Relaxed structures: MgLaIr2Ge2

Films of MgLaIr2Ge2 with (10-10) faces were cut to different thicknesses. Each has the bulk's composition, and bare surfaces. Indices refer to the conventional cell of the ordered crystal (P-3m1). The in-plane lattice was held at the bulk's, and all atoms relaxed.

MgLaIr2Ge2 (P-3m1), relaxed in r2SCAN:
{"group": "P-3m1", "cell": {"a": 4.321, "c": 7.062}, "sites": [["Ge", "2d", "1/3", "2/3", 0.693], ["Ir", "2d", "1/3", "2/3", 0.3067], ["La", "1a", 0, 0, 0], ["Mg", "1b", 0, 0, 0.5]]}

The (10-10) surface of MgLaIr2Ge2 (P-3m1), 3.7 Å film, relaxed in PBEsol:
6
Lattice="4.3269 0 0 0 6.8699 0 0 0 15.4981" pbc="T T F"
Ge 0 3.435 5.855
La 2.163 0 7.749
Ir 0 1.909 7.749
Mg 2.163 3.435 7.749
Ir 0 4.96 7.749
Ge 0 3.435 9.643

The (10-10) surface of MgLaIr2Ge2 (P-3m1), 3.7 Å film, relaxed in r2SCAN:
6
Lattice="4.3204 0 0 0 7.0632 0 0 0 15.4981" pbc="T T F"
Ge 0 3.532 5.859
La 2.16 0 7.749
Ir 0 2.006 7.749
Mg 2.16 3.532 7.749
Ir 0 5.057 7.749
Ge 0 3.532 9.639

The (10-10) surface of MgLaIr2Ge2 (P-3m1), 7.5 Å film, relaxed in PBEsol:
12
Lattice="4.3269 0 0 0 6.8699 0 0 0 19.2453" pbc="T T F"
Ge 0 4.347 6.366
Ir 0 1.976 6.867
La 2.163 6.818 7.573
Mg 2.163 3.26 7.781
Ir 0 4.864 8.809
Ge 0 1.986 9.209
Ge 2.163 4.884 10.037
Ir 2.163 2.006 10.436
Mg 0 3.61 11.464
La 0 0.052 11.673
Ir 2.163 4.894 12.378
Ge 2.163 2.523 12.879

The (10-10) surface of MgLaIr2Ge2 (P-3m1), 11.2 Å film, relaxed in PBEsol:
18
Lattice="4.3269 0 0 0 6.8699 0 0 0 22.9925" pbc="T T F"
Ge 0 4.58 6.488
Ir 0 2.139 6.804
La 2.163 0.049 7.627
Mg 2.163 3.402 7.708
Ir 0 4.903 8.975
Ge 0 2.083 9.128
Ge 2.163 4.841 10.151
Ir 2.163 2.184 10.353
La 0 0 11.496
Mg 0 3.435 11.496
Ir 2.163 4.686 12.639
Ge 2.163 2.029 12.842
Ge 0 4.787 13.865
Ir 0 1.967 14.018
Mg 2.163 3.467 15.284
La 2.163 6.821 15.365
Ir 0 4.731 16.189
Ge 0 2.29 16.505

The (10-10) surface of MgLaIr2Ge2 (P-3m1), 11.2 Å film, relaxed in r2SCAN:
18
Lattice="4.3204 0 0 0 7.0632 0 0 0 22.9925" pbc="T T F"
Ge 0 4.692 6.489
Ir 0 2.286 6.842
La 2.16 0.081 7.666
Mg 2.16 3.515 7.761
Ir 0 5.194 8.916
Ge 0 2.13 9.155
Ge 2.16 4.969 10.134
Ir 2.16 2.335 10.38
La 0 0 11.496
Mg 0 3.532 11.496
Ir 2.16 4.728 12.613
Ge 2.16 2.094 12.859
Ge 0 4.933 13.837
Ir 0 1.87 14.076
Mg 2.16 3.548 15.232
La 2.16 6.982 15.326
Ir 0 4.777 16.151
Ge 0 2.371 16.503

The (10-10) surface of MgLaIr2Ge2 (P-3m1), 15.0 Å film, relaxed in PBEsol:
24
Lattice="4.3269 0 0 0 6.8699 0 0 0 26.7396" pbc="T T F"
Ge 0 4.548 6.487
Ir 0 2.156 6.819
La 2.163 0.061 7.742
Mg 2.163 3.425 7.787
Ir 0 5.022 8.951
Ge 0 2.051 9.144
Ge 2.163 4.889 10.258
Ir 2.163 2.292 10.351
Mg 0 3.526 11.415
La 0 0.034 11.498
Ge 2.163 1.844 12.833
Ir 2.163 4.338 12.753
Ge 0 5.026 13.906
Ir 0 2.532 13.986
La 2.163 6.836 15.241
Mg 2.163 3.344 15.324
Ir 0 4.578 16.388
Ge 0 1.981 16.481
Ge 2.163 4.819 17.596
Ir 2.163 1.848 17.788
Mg 0 3.445 18.953
La 0 6.808 18.997
Ir 2.163 4.714 19.921
Ge 2.163 2.322 20.253

The (10-10) surface of MgLaIr2Ge2 (P-3m1), 15.0 Å film, relaxed in r2SCAN:
24
Lattice="4.3204 0 0 0 7.0632 0 0 0 26.7396" pbc="T T F"
Ge 0 4.672 6.513
Ir 0 2.293 6.835
La 2.16 0.071 7.741
Mg 2.16 3.523 7.818
Ir 0 5.221 8.938
Ge 0 2.082 9.149
Ge 2.16 4.999 10.252
Ir 2.16 2.389 10.354
Mg 0 3.641 11.393
La 0 0.031 11.51
Ge 2.16 1.943 12.833
Ir 2.16 4.443 12.752
Ge 0 5.12 13.906
Ir 0 2.621 13.987
La 2.16 7.032 15.23
Mg 2.16 3.422 15.346
Ir 0 4.674 16.385
Ge 0 2.064 16.487
Ge 2.16 4.981 17.59
Ir 2.16 1.842 17.802
Mg 0 3.54 18.922
La 0 6.992 18.998
Ir 2.16 4.77 19.905
Ge 2.16 2.391 20.227
